Relaxed structures: Mg3TeO6

One point defect at a time was put into Mg3TeO6: Te-on-Mg antisite; H interstitial. The perfect cell has 40 atoms. Its lattice was held, and the atoms relaxed.

A neutral Te-on-Mg antisite in Mg3TeO6 (R-3), 40-atom cell, relaxed in PBEsol:
40
Lattice="4.3088 2.4877 -6.9097 -4.3088 2.4877 -6.9097 0 4.9754 6.9097" pbc="T T T"
O 0.956 3.831 -9.769
O -1.454 4.692 -9.755
O 0.707 6.474 -9.434
Te 0.009 4.952 -8.506
O -0.608 3.554 -7.375
O 1.443 5.161 -7.285
O -0.968 6.131 -7.342
Mg 1.182 3.303 -6.381
Mg -2.155 4.671 -6.409
Mg 0.794 6.969 -6.435
O 3.128 3.79 -6.212
O -2.672 2.698 -5.937
O -0.591 8.487 -5.88
O 0.7 3.535 -4.496
O 0.641 6.47 -4.491
O -1.726 4.821 -4.436
Te 3.506 4.007 -4.165
Mg -2.232 2.811 -3.919
Mg -0.738 7.978 -3.901
Te -0.043 4.967 -3.45
Mg 0.755 2.03 -3.014
Mg -2.902 5.893 -2.991
Mg 2.157 7.098 -3.035
O -1.006 6.359 -2.472
O -0.729 3.474 -2.414
O 1.424 5.257 -2.316
O 2.807 7.096 -1.166
O 0.655 1.529 -1.067
O -3.232 6.143 -1.04
Mg -0.836 3.032 -0.505
Mg 2.122 5.253 -0.488
Mg -1.294 6.633 -0.495
Te -4.265 7.429 -0.113
O 0.876 3.767 0.515
O -1.485 4.795 0.532
O 0.612 6.37 0.461
Te 0.036 5.032 1.691
O 1.523 5.274 2.887
O -0.957 6.128 2.916
O -0.45 3.608 2.951

A neutral H interstitial in Mg3TeO6 (R-3), 40-atom cell, relaxed in PBEsol:
41
Lattice="4.3088 2.4877 -6.9097 -4.3088 2.4877 -6.9097 0 4.9754 6.9097" pbc="T T T"
O 0.971 3.808 -9.867
O -1.421 4.816 -9.855
O 0.692 6.395 -9.808
Te 0.058 4.984 -8.635
O -0.863 6.196 -7.451
O -0.533 3.612 -7.432
O 1.525 5.183 -7.389
Te -4.262 2.509 -6.967
Mg -2.063 4.707 -6.486
Mg 0.834 7.007 -6.505
Mg 1.362 3.301 -6.438
O -2.629 2.693 -5.964
O 3.396 3.806 -5.878
O -0.592 8.476 -5.932
O 0.723 6.58 -4.553
O 1.053 3.578 -4.456
O -1.656 4.782 -4.526
Mg -2.195 2.776 -4.034
Mg -0.739 8.03 -3.951
Mg 3.036 4.195 -3.896
Te 0.067 5.083 -3.524
Mg 0.869 1.968 -3.055
Mg -2.946 5.866 -3.094
Mg 2.281 7.206 -3.031
O 1.792 5.244 -2.474
O -1.002 6.439 -2.495
O -0.909 3.375 -2.3
H -1.786 3.79 -2.105
O 0.691 1.549 -1.071
O -3.298 6.182 -1.101
O 2.724 7.331 -1.055
Mg 2.175 5.309 -0.513
Mg -1.281 6.694 -0.53
Mg -0.738 2.922 -0.326
O 0.625 6.389 0.433
O 0.96 3.809 0.465
O -1.45 4.817 0.456
Te 0.047 5.025 1.653
O 1.544 5.234 2.849
O -0.511 3.622 2.86
O -0.862 6.214 2.876
